Relaxed structures: Te4O9

In Te4O9, one Te atom in 8 (6-fold site) was replaced by Zn, Cd or Pb. All runs used one cell of 26 atoms, in which the atoms and the lattice relaxed.

Zn substituting for Te (6-fold site) in Te4O9 (R-3), 1 in 8, relaxed in r2SCAN+D3(BJ) (VASP):
{"group": "R3", "cell": {"a": 9.359, "c": 13.929}, "sites": [["O", "9b", 0.0223, 0.1806, 0.2663], ["O", "9b", 0.0418, 0.7762, 0.5493], ["O", "9b", 0.0448, 0.1845, 0.8979], ["O", "9b", 0.1118, 0.406, 0.1213], ["O", "9b", 0.179, 0.1406, 0.7343], ["O", "9b", 0.1814, 0.7094, 0.7644], ["Te", "3a", 0, 0, 0.8153], ["Te", "9b", 0.0165, 0.2939, 0.5833], ["Te", "9b", 0.0655, 0.6876, 0.0846], ["Zn", "3a", 0, 0, 0.1799]]}

Zn substituting for Te (6-fold site) in Te4O9 (R-3), 1 in 8, relaxed in rev-vdW-DF2 (VASP):
{"group": "R3", "cell": {"a": 9.427, "c": 13.843}, "sites": [["O", "9b", 0.0255, 0.1799, 0.2679], ["O", "9b", 0.0365, 0.7753, 0.5505], ["O", "9b", 0.0487, 0.1885, 0.901], ["O", "9b", 0.1087, 0.4053, 0.1192], ["O", "9b", 0.1798, 0.1384, 0.7328], ["O", "9b", 0.1823, 0.7123, 0.7612], ["Te", "3a", 0, 0, 0.8179], ["Te", "9b", 0.0145, 0.2898, 0.5865], ["Te", "9b", 0.0679, 0.6886, 0.0824], ["Zn", "3a", 0, 0, 0.1774]]}

Cd substituting for Te (6-fold site) in Te4O9 (R-3), 1 in 8, relaxed in r2SCAN+D3(BJ) (VASP):
{"group": "R3", "cell": {"a": 9.479, "c": 13.919}, "sites": [["Cd", "3a", 0, 0, 0.1783], ["O", "9b", 0.0072, 0.1889, 0.2782], ["O", "9b", 0.0424, 0.6083, 0.22], ["O", "9b", 0.0531, 0.1824, 0.8877], ["O", "9b", 0.1266, 0.4169, 0.1364], ["O", "9b", 0.1622, 0.7113, 0.7551], ["O", "9b", 0.1861, 0.1205, 0.7239], ["Te", "3a", 0, 0, 0.803], ["Te", "9b", 0.0206, 0.3903, 0.2541], ["Te", "9b", 0.0705, 0.6744, 0.084]]}

Cd substituting for Te (6-fold site) in Te4O9 (R-3), 1 in 8, relaxed in rev-vdW-DF2 (VASP):
{"group": "R3", "cell": {"a": 9.521, "c": 13.619}, "sites": [["Cd", "3a", 0, 0, 0.1747], ["O", "9b", 0.0049, 0.1876, 0.2817], ["O", "9b", 0.0345, 0.6097, 0.2216], ["O", "9b", 0.058, 0.1864, 0.8877], ["O", "9b", 0.1316, 0.4268, 0.1406], ["O", "9b", 0.16, 0.7133, 0.7488], ["O", "9b", 0.1887, 0.1077, 0.7157], ["Te", "3a", 0, 0, 0.8018], ["Te", "9b", 0.0204, 0.3951, 0.2635], ["Te", "9b", 0.0785, 0.6755, 0.0816]]}

Pb substituting for Te (6-fold site) in Te4O9 (R-3), 1 in 8, spin-polarized, relaxed in r2SCAN+D3(BJ) (VASP):
{"group": "R3", "cell": {"a": 9.445, "c": 14.406}, "sites": [["O", "9b", 0.0139, 0.1868, 0.2725], ["O", "9b", 0.0442, 0.7672, 0.55], ["O", "9b", 0.0443, 0.1811, 0.8917], ["O", "9b", 0.1139, 0.4101, 0.1292], ["O", "9b", 0.1691, 0.7044, 0.7582], ["O", "9b", 0.1804, 0.1387, 0.733], ["Pb", "3a", 0, 0, 0.1782], ["Te", "3a", 0, 0, 0.8097], ["Te", "9b", 0.0307, 0.3013, 0.5832], ["Te", "9b", 0.0701, 0.6776, 0.0864]]}

Pb substituting for Te (6-fold site) in Te4O9 (R-3), 1 in 8, spin-polarized, relaxed in rev-vdW-DF2 (VASP) (doubtful):
{"group": "R3", "cell": {"a": 9.523, "c": 14.179}, "sites": [["O", "9b", 0.0143, 0.1854, 0.274], ["O", "9b", 0.0442, 0.7629, 0.5522], ["O", "9b", 0.0502, 0.1854, 0.8928], ["O", "9b", 0.1171, 0.4164, 0.1302], ["O", "9b", 0.1687, 0.7073, 0.7535], ["O", "9b", 0.1819, 0.1337, 0.7286], ["Pb", "3a", 0, 0, 0.1759], ["Te", "3a", 0, 0, 0.8098], ["Te", "9b", 0.032, 0.3975, 0.2555], ["Te", "9b", 0.0729, 0.6766, 0.0847]]}
